Crystal record: MoTi3CN (Amm2)

This crystal was built from HfTi3CN (Amm2; itself made from Ti2N by substitution) by replacing Hf by Mo.

Method
The geometry is from r2SCAN (our DFT code, 500 eV cutoff) under symmetry constraints. Values from the hybrid HSE06 (our DFT code) and PBEsol (our DFT code) follow a separate relaxation.

Computing times, on virtual CPUs of a shared AMD EPYC server
Method | k-points | One run
r2SCAN (our DFT code) | 12×8×8 | 65 s on 1 CPU
r2SCAN (VASP) | 12×8×8 | not given
PBEsol (our DFT code) | 12×8×8 | 41 s on 1 CPU
r2SCAN (our DFT code, second run) | 12×8×8 | 40 s on 1 CPU
HISS (our DFT code) | 10×7×7 | 55 s on 4 CPUs
HSE06 (our DFT code) | 10×7×7 | 57 s on 4 CPUs
One run is the wall time to compute the 6-atom cell from scratch, at fixed geometry with those k-points, plus any analysis of its bands, orbitals and charges, which differs between methods.

A machine-learned potential finds that this structure, once disturbed, distorts and gains at least 11 meV per atom. The formation energy's elemental references include diamond-cubic C. HSE06 tends to make a metal's bands too wide and its moments too large, so a GGA is often nearer to measurement. The density of states is a broadened average over interpolated bands, and can be 20% or more from the value at the Fermi level itself.

Structure
The crystal is orthorhombic (Amm2). Its primitive cell in fractional coordinates:
a, b, c = 3.082, 4.939, 4.939 Å; α, β, γ = 90.42°, 90°, 90°
C 0.5 0.5032 0.5032
N 0 0.9931 0.9931
Ti 0.5 0.7958 0.7958
Ti 0 0.7075 0.2922
Ti 0 0.2922 0.7075
Mo 0.5 0.2082 0.2082

Properties
Property | Method and value
Formation energy (eV/atom) | r2SCAN gives −0.935, HSE06 gives −0.908, PBEsol gives −0.923
Volume per atom (Å³) | r2SCAN gives 12.53, HSE06 gives 12.31, PBEsol gives 12.29
Density of states at E_F (states/eV per atom) | r2SCAN gives 0.53, HSE06 gives 0.39, PBEsol gives 0.56
Highest phonon at Γ (cm⁻¹) | HSE06 gives 752, PBEsol gives 738

It has no band gap in r2SCAN, and the states at the Fermi level are mainly Ti d and Mo d. It has none in HISS or HSE06 either.

Stability
At 0 K, PBEsol finds it unstable, with imaginary vibration at the zone centre (down to 26i cm⁻¹), though HSE06 finds no imaginary vibration at the zone centre.